RhSbS3 (P21/m)

The starting structure is a calculated one from the Alexandria database (agm005864387).

Method
r2SCAN+D3(BJ): meta-GGA DFT (our DFT code), gave the structure
HSE06+D3(BJ): hybrid DFT (VASP), at the r2SCAN+D3(BJ) geometry
rVV10: plane-wave DFT (our DFT code), relaxed for itself
PET-MAD-S 1.6+D3(BJ): machine-learned potential, relaxed for itself

Computing times, on virtual CPUs of a shared AMD EPYC server
Method | k-points | One run
r2SCAN+D3(BJ) (our DFT code) | 4×7×3 | 42 s on 1 CPU
r2SCAN+D3(BJ) (GPAW) | 4×7×3 | not given
rVV10 (our DFT code) | 4×7×3 | 27 s on 1 CPU
r2SCAN+D3(BJ)+SOC (our DFT code) | 4×7×3 | 33 s on 2 CPUs
mTASK (VASP) | 4×7×3 | not given
HISS (our DFT code) | 2×4×2 | 58 s on 1 CPU
HSE06+D3(BJ) (VASP) | 2×4×2 | not given
PET-MAD-S 1.6+D3(BJ) | n/a | under 1 s on 1 CPU
PBEsol+DMFT (w2dynamics) | 10×6×4 | not given
One run is the wall time to compute the 10-atom cell from scratch, at fixed geometry with those k-points, plus any analysis of its bands, orbitals and charges, which differs between methods. DMFT's k-points and times are for primitive cells, which can have fewer atoms, and one run covers its bands and all the iterations of its loop.

Spin-orbit coupling is left out of the properties listed below, though the crystal holds Sb. The formation energy's elemental references include the S8 molecule.

Properties
Property | r2SCAN+D3(BJ) | HSE06+D3(BJ) | rVV10 | PET-MAD-S 1.6+D3(BJ)
Band gap (eV) | 0.08 | 0.67 | 0.00 | n/a
Formation energy (eV/atom) | −0.479 | n/a | −0.429 | −0.515
Volume per atom (Å³) | 20.47 | n/a | 21.46 | 20.20
Bulk modulus (GPa) | n/a | n/a | 43 | 47
Shear modulus (GPa) | n/a | n/a | 19 | 25
Highest TO phonon at Γ (cm⁻¹) | n/a | n/a | 318 | 333

The hybrid HISS in our DFT code disagrees on the band gap, giving 0.99 eV. Dynamical mean-field theory (PBEsol+DMFT in w2dynamics; U = 4.5 eV and J = 0.67 eV on Rh d; a static U of 3 eV on S p and 2 eV on Sb p) describes the paramagnet at 600 K. Such results depend on U and J, and some true Mott insulators stay metals. The paramagnet is a semimetal, or has a gap too narrow to survive at this temperature. It has no large unscreened d moment.

Stability
At 0 K, rVV10 finds no imaginary vibration at the zone centre.

Structure
Monoclinic, P21/m (No. 11), with a = 6.308 Å, b = 3.635 Å, c = 8.929 Å, β = 90.4°
S 2e (0.937, 1/4, 0.181), 2e (0.392, 3/4, 0.161), 2e (0.194, 1/4, 0.488)
Rh 2e (0.081, 3/4, 0.333)
Sb 2e (0.586, 1/4, 0.300)

Sb has 6 S at 2.46 to 3.00 Å; Rh has 6 S at 2.36 to 2.50 Å.